Relaxed structures: Ge

Films of Ge with (10-10) faces were cut to different thicknesses. Hydrogen caps every broken bond. The in-plane lattice was held at the bulk's, and all atoms relaxed.

The (10-10) surface of Ge (P63/mmc), 3.5 Å film, hydrogen-capped, relaxed in PBEsol:
8
Lattice="3.9967 0 0 0 6.5958 0 0 0 17.0897" pbc="T T F"
H 1.998 3.365 6.544
H 1.998 6.529 6.544
Ge 1.998 0.431 8.01
Ge 1.998 2.867 8.01
Ge 0 3.729 9.08
Ge 0 6.165 9.08
H 0 0.067 10.545
H 0 3.231 10.545

The (10-10) surface of Ge (P63/mmc), 13.8 Å film, hydrogen-capped, relaxed in PBEsol:
20
Lattice="3.9967 0 0 0 6.5958 0 0 0 27.4762" pbc="T T F"
H 1.998 3.372 6.553
H 1.998 6.522 6.553
Ge 1.998 0.426 8.023
Ge 1.998 2.872 8.023
Ge 0 3.717 9.138
Ge 0 6.177 9.138
Ge 0 0.415 11.436
Ge 0 2.883 11.436
Ge 1.998 3.713 12.586
Ge 1.998 6.181 12.586
Ge 1.998 0.415 14.89
Ge 1.998 2.883 14.89
Ge 0 3.712 16.04
Ge 0 6.181 16.04
Ge 0 0.419 18.338
Ge 0 2.879 18.338
Ge 1.998 3.724 19.453
Ge 1.998 6.17 19.453
H 1.998 0.074 20.923
H 1.998 3.224 20.923
